Relaxed structures: Ti

In pure Ti, every Ti atom was replaced by Nb, Ag, Ta or W. Each began in the structure of Ti, and the atoms and the lattice relaxed within its symmetry.

Ti (Im-3m), unstable to distortion according to a learned potential, relaxed in PBE (ABINIT):
{"group": "Im-3m", "cell": {"a": 3.259}, "sites": [["Ti", "2a", 0, 0, 0]]}
